Relaxed structures: Nb2AsP

Biaxial strain was applied to Nb2AsP in the (001) plane. Positive strain is tensile. Indices refer to the conventional cell of the ordered crystal (Cc). On the tetragonal axes of the simpler crystal in which P and As aren't told apart, (001) is of the type {001}. The atoms and the rest of the lattice relaxed, so that the only stress is the imposed one.

Nb2AsP (Cc), -1.6% biaxial strain in the (001) plane, relaxed in r2SCAN (VASP):
{"group": "Cc", "cell": {"a": 9.456, "b": 9.455, "c": 6.348, "beta": 111.77}, "sites": [["As", "4a", 0.1032, 0.4373, 0.1617], ["As", "4a", 0.3533, 0.1881, 0.165], ["Nb", "4a", 0.0594, 0.1815, 0.9987], ["Nb", "4a", 0.0652, 0.3061, 0.4986], ["Nb", "4a", 0.3065, 0.0651, 0.5004], ["Nb", "4a", 0.3179, 0.4407, 0.9967], ["P", "4a", 0.1048, 0.062, 0.6715], ["P", "4a", 0.3549, 0.3128, 0.6684]]}

Nb2AsP (Cc), -1.6% biaxial strain in the (001) plane, relaxed in PBEsol (VASP):
{"group": "Cc", "cell": {"a": 9.415, "b": 9.415, "c": 6.264, "beta": 112.04}, "sites": [["As", "4a", 0.103, 0.4372, 0.1607], ["As", "4a", 0.3532, 0.188, 0.1642], ["Nb", "4a", 0.0594, 0.1812, 0.9993], ["Nb", "4a", 0.0654, 0.3062, 0.4991], ["Nb", "4a", 0.3065, 0.0655, 0.5013], ["Nb", "4a", 0.318, 0.4406, 0.997], ["P", "4a", 0.1048, 0.062, 0.6715], ["P", "4a", 0.3549, 0.3129, 0.668]]}

Nb2AsP (Cc), -0.8% biaxial strain in the (001) plane, relaxed in r2SCAN (VASP):
{"group": "Cc", "cell": {"a": 9.533, "b": 9.532, "c": 6.306, "beta": 112.17}, "sites": [["As", "4a", 0.103, 0.4372, 0.1609], ["As", "4a", 0.3531, 0.188, 0.164], ["Nb", "4a", 0.0596, 0.1813, 0.9995], ["Nb", "4a", 0.0653, 0.3061, 0.4993], ["Nb", "4a", 0.3065, 0.0653, 0.5014], ["Nb", "4a", 0.3182, 0.4405, 0.9973], ["P", "4a", 0.1047, 0.062, 0.6709], ["P", "4a", 0.3548, 0.3129, 0.6677]]}

Nb2AsP (Cc), -0.8% biaxial strain in the (001) plane, relaxed in PBEsol (VASP):
{"group": "Cc", "cell": {"a": 9.491, "b": 9.491, "c": 6.229, "beta": 112.36}, "sites": [["As", "4a", 0.1028, 0.4371, 0.1598], ["As", "4a", 0.3529, 0.188, 0.1632], ["Nb", "4a", 0.0596, 0.1812, 0.0001], ["Nb", "4a", 0.0656, 0.3061, 0.5001], ["Nb", "4a", 0.3067, 0.0655, 0.5022], ["Nb", "4a", 0.3183, 0.4406, 0.9978], ["P", "4a", 0.1046, 0.062, 0.6707], ["P", "4a", 0.3547, 0.3129, 0.6672]]}

Nb2AsP (Cc), +0.8% biaxial strain in the (001) plane, relaxed in r2SCAN (VASP):
{"group": "Cc", "cell": {"a": 9.686, "b": 9.686, "c": 6.238, "beta": 112.81}, "sites": [["As", "4a", 0.1027, 0.4372, 0.1593], ["As", "4a", 0.3527, 0.188, 0.1623], ["Nb", "4a", 0.06, 0.181, 0.0012], ["Nb", "4a", 0.0656, 0.3058, 0.5007], ["Nb", "4a", 0.3066, 0.0653, 0.5028], ["Nb", "4a", 0.3188, 0.4405, 0.9987], ["P", "4a", 0.1044, 0.062, 0.6696], ["P", "4a", 0.3545, 0.3129, 0.6664]]}

Nb2AsP (Cc), +0.8% biaxial strain in the (001) plane, relaxed in PBEsol (VASP):
{"group": "Cc", "cell": {"a": 9.644, "b": 9.644, "c": 6.148, "beta": 113.06}, "sites": [["As", "4a", 0.1024, 0.4371, 0.1577], ["As", "4a", 0.3524, 0.188, 0.1611], ["Nb", "4a", 0.0601, 0.1809, 0.0022], ["Nb", "4a", 0.066, 0.3058, 0.5018], ["Nb", "4a", 0.3069, 0.0655, 0.5041], ["Nb", "4a", 0.3191, 0.4406, 0.9995], ["P", "4a", 0.1042, 0.062, 0.6692], ["P", "4a", 0.3543, 0.313, 0.6654]]}

Nb2AsP (Cc), +1.6% biaxial strain in the (001) plane, relaxed in r2SCAN (VASP):
{"group": "Cc", "cell": {"a": 9.763, "b": 9.763, "c": 6.209, "beta": 113.1}, "sites": [["As", "4a", 0.1026, 0.4372, 0.1587], ["As", "4a", 0.3525, 0.188, 0.1616], ["Nb", "4a", 0.0602, 0.1809, 0.0019], ["Nb", "4a", 0.0657, 0.3056, 0.5013], ["Nb", "4a", 0.3066, 0.0653, 0.5034], ["Nb", "4a", 0.3191, 0.4404, 0.9992], ["P", "4a", 0.1042, 0.062, 0.6691], ["P", "4a", 0.3544, 0.3129, 0.6658]]}

Nb2AsP (Cc), +1.6% biaxial strain in the (001) plane, relaxed in PBEsol (VASP):
{"group": "Cc", "cell": {"a": 9.721, "b": 9.721, "c": 6.123, "beta": 113.36}, "sites": [["As", "4a", 0.1022, 0.437, 0.157], ["As", "4a", 0.3521, 0.1881, 0.1604], ["Nb", "4a", 0.0603, 0.1807, 0.0028], ["Nb", "4a", 0.0662, 0.3056, 0.5025], ["Nb", "4a", 0.3069, 0.0654, 0.5049], ["Nb", "4a", 0.3194, 0.4406, 0.0001], ["P", "4a", 0.104, 0.062, 0.6685], ["P", "4a", 0.3542, 0.313, 0.6648]]}

Nb2AsP (Cc), +1.6% biaxial strain in the (001) plane, other dimensions held, relaxed in r2SCAN (VASP):
{"group": "Cc", "cell": {"a": 9.763, "b": 9.763, "c": 6.292, "beta": 112.79}, "sites": [["As", "4a", 0.1029, 0.4371, 0.1597], ["As", "4a", 0.3527, 0.188, 0.1626], ["Nb", "4a", 0.06, 0.1808, 0.001], ["Nb", "4a", 0.0655, 0.3057, 0.5005], ["Nb", "4a", 0.3064, 0.0653, 0.5025], ["Nb", "4a", 0.3188, 0.4404, 0.9985], ["P", "4a", 0.1044, 0.062, 0.6696], ["P", "4a", 0.3546, 0.3129, 0.6666]]}

Nb2AsP (Cc), +1.6% biaxial strain in the (001) plane, other dimensions held, relaxed in PBEsol (VASP):
{"group": "Cc", "cell": {"a": 9.721, "b": 9.721, "c": 6.201, "beta": 113.04}, "sites": [["As", "4a", 0.1025, 0.4371, 0.1582], ["As", "4a", 0.3524, 0.1881, 0.1614], ["Nb", "4a", 0.06, 0.1808, 0.002], ["Nb", "4a", 0.0659, 0.3056, 0.5016], ["Nb", "4a", 0.3066, 0.0655, 0.5038], ["Nb", "4a", 0.3192, 0.4406, 0.9993], ["P", "4a", 0.1042, 0.0619, 0.6692], ["P", "4a", 0.3544, 0.313, 0.6656]]}
